Crystal record: C4H16N9O16La (Cm)

This crystal was modelled from C4H16N9O16Y (Cm) by replacing Y by La.

Method
The geometry is from r2SCAN+D3(BJ) (our DFT code, 500 eV cutoff) under symmetry constraints. Single-point runs followed with the hybrid HSE06+D3(BJ) (our DFT code).

Computing times, on virtual CPUs of a shared AMD EPYC server
Method | k-points | One run
r2SCAN+D3(BJ) (our DFT code) | 4×4×4 | 2.7 min on 2 CPUs
r2SCAN+D3(BJ) (GPAW) | 4×4×4 | not given
r2SCAN (VASP) | 4×4×4 | not given
TASK (VASP) | 4×4×4 | not given
B3LYP (VASP) | 2×2×2 | not given
HSE06+D3(BJ) (our DFT code) | 3×3×3 | 1.8 min on 4 CPUs
One run is the wall time to compute the 46-atom cell from scratch, at fixed geometry with those k-points, plus any analysis of its bands, orbitals and charges, which differs between methods. Semilocal runs correct the energies, forces and stresses of HSE06+D3(BJ) (our DFT code) for a coarse k-mesh, and a single run's time leaves them out.

The formation energy's elemental references include diamond-cubic C. The HSE06+D3(BJ) k-mesh is coarse, which can put its gap about 0.05 eV off.

Properties
Property | r2SCAN+D3(BJ) | HSE06+D3(BJ)
Band gap (eV) | 2.22 | 3.15
Formation energy (eV/atom) | −0.805 | n/a
Volume per atom (Å³) | 9.61 | n/a

In r2SCAN+D3(BJ) the gap is direct; the valence edge is mainly N p and O p; the conduction edge is mainly N p and O p.

Stability
At 0 K, rVV10 in our DFT code finds no imaginary vibration at the zone centre.

Structure
The crystal is monoclinic (Cm). Its primitive cell in POSCAR format:
C4H16N9O16La
1.0
3.2601 -10.7676 0.2552
3.2601 10.7676 0.2552
-1.0083 0 6.2144
H C N O La
16 4 9 16 1
Direct
0.2888 0.4793 0.0264
0.4793 0.2888 0.0264
0.9661 0.7321 0.2654
0.7321 0.9661 0.2654
0.8338 0.608 0.0379
0.608 0.8338 0.0379
0.3428 0.7021 0.8125
0.7021 0.3428 0.8125
0.4244 0.6477 0.7252
0.6477 0.4244 0.7252
0.33 0.4557 0.2511
0.4557 0.33 0.2511
0.093 0.0216 0.5017
0.0216 0.093 0.5017
0.309 0.9398 0.9684
0.9398 0.309 0.9684
0.145 0.8745 0.6833
0.8745 0.145 0.6833
0.15 0.7102 0.5318
0.7102 0.15 0.5318
0.2411 0.8718 0.8176
0.8718 0.2411 0.8176
0.2462 0.7685 0.7208
0.7685 0.2462 0.7208
0.0838 0.7664 0.4975
0.7664 0.0838 0.4975
0.1248 0.5949 0.3735
0.5949 0.1248 0.3735
0.5741 0.5741 0.6101
0.1234 0.9654 0.7281
0.9654 0.1234 0.7281
0.207 0.5674 0.4166
0.5674 0.207 0.4166
0.0216 0.5311 0.204
0.5311 0.0216 0.204
0.4823 0.5833 0.5193
0.5833 0.4823 0.5193
0.2359 0.3757 0.1203
0.3757 0.2359 0.1203
0.656 0.656 0.7985
0.0642 0.0642 0.4056
0.9121 0.7299 0.1366
0.7299 0.9121 0.1366
0.3969 0.669 0.8558
0.669 0.3969 0.8558
0.0091 0.0091 0.0162